Relaxed structures: BaNbMnAs2

In BaNbMnAs2, every As atom was replaced by P, Sb or Bi. Each began in the structure of BaNbMnAs2, and the atoms and the lattice relaxed within its symmetry.

BaNbMnSb2 (I-4m2), held on the lattice of BaNbMnAs2, spin-polarized, relaxed in PBEsol (GPAW):
{"group": "I-4m2", "cell": {"a": 3.977, "c": 13.738}, "sites": [["Ba", "2a", 0, 0, 0], ["Mn", "2c", 0, 0.5, 0.25], ["Nb", "2d", 0, 0.5, 0.75], ["Sb", "4e", 0, 0, 0.3765]]}
